Relaxed structures: Fe8CN

One point defect at a time was put into Fe8CN: N vacancy; C-on-N antisite. The perfect cell has 40 atoms. Its lattice was held, and the atoms relaxed.

Fe8CN (Fm-3m), spin-polarized, relaxed in PBE:
{"group": "Fm-3m", "cell": {"a": 7.559}, "sites": [["C", "4b", 0, 0, 0.5], ["Fe", "8c", 0.25, 0.25, 0.25], ["Fe", "24e", 0, 0, 0.2496], ["N", "4a", 0, 0, 0]]}

A neutral N vacancy in Fe8CN (Fm-3m), 40-atom cell, spin-polarized, relaxed in PBE:
{"group": "Pm-3m", "cell": {"a": 7.559}, "sites": [["C", "1a", 0, 0, 0], ["C", "3c", 0, 0.5, 0.5], ["Fe", "6e", 0, 0, 0.2505], ["Fe", "6f", 0.2602, 0.5, 0.5], ["Fe", "8g", 0.2479, 0.2479, 0.2479], ["Fe", "12h", 0, 0.2509, 0.5], ["N", "3d", 0, 0, 0.5]]}

A neutral C-on-N antisite in Fe8CN (Fm-3m), 40-atom cell, spin-polarized, relaxed in PBE:
{"group": "Pm-3m", "cell": {"a": 7.559}, "sites": [["C", "1a", 0, 0, 0], ["C", "1b", 0.5, 0.5, 0.5], ["C", "3c", 0, 0.5, 0.5], ["Fe", "6e", 0, 0, 0.2505], ["Fe", "6f", 0.2505, 0.5, 0.5], ["Fe", "8g", 0.2516, 0.2516, 0.2516], ["Fe", "12h", 0, 0.2498, 0.5], ["N", "3d", 0, 0, 0.5]]}
